Relaxed structures: In

In pure In, one In atom in 32 was replaced by Ga, Hg or Bi. All runs used one cell of 32 atoms, in which the atoms and the lattice relaxed.

In (I4/mmm), relaxed in optPBE-vdW (VASP) (doubtful: the k-mesh, or the interpolation on it, may be too coarse):
{"group": "I4/mmm", "cell": {"a": 3.294, "c": 5.203}, "sites": [["In", "2a", 0, 0, 0]]}

Ga substituting for In in In (I4/mmm), 1 in 32, relaxed in r2SCAN (our DFT code) (doubtful: the k-mesh, or the interpolation on it, may be too coarse):
{"group": "I4/mmm", "cell": {"a": 12.806, "c": 10.153}, "sites": [["Ga", "2a", 0, 0, 0], ["In", "2b", 0, 0, 0.5], ["In", "4c", 0, 0.5, 0], ["In", "8h", 0.2486, 0.2486, 0.5], ["In", "8i", 0, 0.2446, 0], ["In", "8j", 0, 0.2495, 0.5], ["In", "16k", 0.125, 0.375, 0.25], ["In", "16m", 0.124, 0.124, 0.2457]]}

Ga substituting for In in In (I4/mmm), 1 in 32, relaxed in PBEsol (our DFT code) (doubtful: the k-mesh, or the interpolation on it, may be too coarse):
{"group": "I4/mmm", "cell": {"a": 12.709, "c": 10.033}, "sites": [["Ga", "2a", 0, 0, 0], ["In", "2b", 0, 0, 0.5], ["In", "4c", 0, 0.5, 0], ["In", "8h", 0.2486, 0.2486, 0.5], ["In", "8i", 0, 0.2451, 0], ["In", "8j", 0, 0.2496, 0.5], ["In", "16k", 0.125, 0.375, 0.25], ["In", "16m", 0.124, 0.124, 0.2462]]}

Ga substituting for In in In (I4/mmm), 1 in 32, relaxed in optPBE-vdW (VASP) (doubtful: the k-mesh, or the interpolation on it, may be too coarse):
{"group": "I4/mmm", "cell": {"a": 13.133, "c": 10.384}, "sites": [["Ga", "2a", 0, 0, 0], ["In", "2b", 0, 0, 0.5], ["In", "4c", 0, 0.5, 0], ["In", "8h", 0.2486, 0.2486, 0.5], ["In", "8i", 0, 0.2447, 0], ["In", "8j", 0, 0.2497, 0.5], ["In", "16k", 0.1251, 0.3749, 0.25], ["In", "16m", 0.124, 0.124, 0.2466]]}

Ga substituting for In in In (I4/mmm), 1 in 32, relaxed in HSE06 (our DFT code) (doubtful: the k-mesh, or the interpolation on it, may be too coarse):
{"group": "I4/mmm", "cell": {"a": 12.883, "c": 10.186}, "sites": [["Ga", "2a", 0, 0, 0], ["In", "2b", 0, 0, 0.5], ["In", "4c", 0, 0.5, 0], ["In", "8h", 0.2486, 0.2486, 0.5], ["In", "8i", 0, 0.2451, 0], ["In", "8j", 0, 0.2496, 0.5], ["In", "16k", 0.125, 0.375, 0.25], ["In", "16m", 0.124, 0.124, 0.2463]]}

Hg substituting for In in In (I4/mmm), 1 in 32, relaxed in r2SCAN (our DFT code) (doubtful: the k-mesh, or the interpolation on it, may be too coarse):
{"group": "I4/mmm", "cell": {"a": 12.822, "c": 10.2}, "sites": [["Hg", "2a", 0, 0, 0], ["In", "2b", 0, 0, 0.5], ["In", "4c", 0, 0.5, 0], ["In", "8h", 0.25, 0.25, 0], ["In", "8i", 0, 0.2471, 0], ["In", "8j", 0, 0.2497, 0.5], ["In", "16k", 0.1249, 0.3751, 0.25], ["In", "16m", 0.1247, 0.1247, 0.2492]]}

Hg substituting for In in In (I4/mmm), 1 in 32, relaxed in PBEsol (our DFT code) (doubtful: the k-mesh, or the interpolation on it, may be too coarse):
{"group": "I4/mmm", "cell": {"a": 12.719, "c": 10.075}, "sites": [["Hg", "2a", 0, 0, 0], ["In", "2b", 0, 0, 0.5], ["In", "4c", 0, 0.5, 0], ["In", "8h", 0.2497, 0.2497, 0.5], ["In", "8i", 0, 0.2467, 0], ["In", "8j", 0, 0.2496, 0.5], ["In", "16k", 0.125, 0.375, 0.25], ["In", "16m", 0.1245, 0.1245, 0.2485]]}

Hg substituting for In in In (I4/mmm), 1 in 32, relaxed in optPBE-vdW (VASP) (doubtful: the k-mesh, or the interpolation on it, may be too coarse):
{"group": "I4/mmm", "cell": {"a": 13.159, "c": 10.398}, "sites": [["Hg", "2a", 0, 0, 0], ["In", "2b", 0, 0, 0.5], ["In", "4c", 0, 0.5, 0], ["In", "8h", 0.25, 0.25, 0], ["In", "8i", 0, 0.2475, 0], ["In", "8j", 0, 0.2499, 0.5], ["In", "16k", 0.125, 0.375, 0.25], ["In", "16m", 0.1246, 0.1246, 0.2497]]}

Hg substituting for In in In (I4/mmm), 1 in 32, relaxed in HSE06 (our DFT code) (doubtful: the k-mesh, or the interpolation on it, may be too coarse):
{"group": "I4/mmm", "cell": {"a": 12.9, "c": 10.229}, "sites": [["Hg", "2a", 0, 0, 0], ["In", "2b", 0, 0, 0.5], ["In", "4c", 0, 0.5, 0], ["In", "8h", 0.2499, 0.2499, 0.5], ["In", "8i", 0, 0.2471, 0], ["In", "8j", 0, 0.2495, 0.5], ["In", "16k", 0.125, 0.375, 0.25], ["In", "16m", 0.1246, 0.1246, 0.2489]]}

Bi substituting for In in In (I4/mmm), 1 in 32, relaxed in r2SCAN (our DFT code) (doubtful: the k-mesh, or the interpolation on it, may be too coarse):
{"group": "I4/mmm", "cell": {"a": 12.942, "c": 10.116}, "sites": [["Bi", "2a", 0, 0, 0], ["In", "2b", 0, 0, 0.5], ["In", "4c", 0, 0.5, 0], ["In", "8h", 0.2484, 0.2484, 0], ["In", "8i", 0, 0.2541, 0], ["In", "8j", 0, 0.2507, 0.5], ["In", "16k", 0.1246, 0.3754, 0.25], ["In", "16m", 0.1261, 0.1261, 0.2536]]}

Bi substituting for In in In (I4/mmm), 1 in 32, relaxed in PBEsol (our DFT code) (doubtful: the k-mesh, or the interpolation on it, may be too coarse):
{"group": "I4/mmm", "cell": {"a": 12.847, "c": 9.979}, "sites": [["Bi", "2a", 0, 0, 0], ["In", "2b", 0, 0, 0.5], ["In", "4c", 0, 0.5, 0], ["In", "8h", 0.2489, 0.2489, 0], ["In", "8i", 0, 0.254, 0], ["In", "8j", 0, 0.2507, 0.5], ["In", "16k", 0.1247, 0.3753, 0.25], ["In", "16m", 0.126, 0.126, 0.2527]]}

Bi substituting for In in In (I4/mmm), 1 in 32, relaxed in optPBE-vdW (VASP) (doubtful: the k-mesh, or the interpolation on it, may be too coarse):
{"group": "I4/mmm", "cell": {"a": 13.322, "c": 10.271}, "sites": [["Bi", "2a", 0, 0, 0], ["In", "2b", 0, 0, 0.5], ["In", "4c", 0, 0.5, 0], ["In", "8h", 0.2493, 0.2493, 0], ["In", "8i", 0, 0.2529, 0], ["In", "8j", 0, 0.2512, 0.5], ["In", "16k", 0.1249, 0.3751, 0.25], ["In", "16m", 0.1255, 0.1255, 0.252]]}

Bi substituting for In in In (I4/mmm), 1 in 32, relaxed in HSE06 (our DFT code) (doubtful: the k-mesh, or the interpolation on it, may be too coarse):
{"group": "I4/mmm", "cell": {"a": 13.018, "c": 10.136}, "sites": [["Bi", "2a", 0, 0, 0], ["In", "2b", 0, 0, 0.5], ["In", "4c", 0, 0.5, 0], ["In", "8h", 0.2491, 0.2491, 0], ["In", "8i", 0, 0.2537, 0], ["In", "8j", 0, 0.2505, 0.5], ["In", "16k", 0.1246, 0.3754, 0.25], ["In", "16m", 0.1258, 0.1258, 0.252]]}
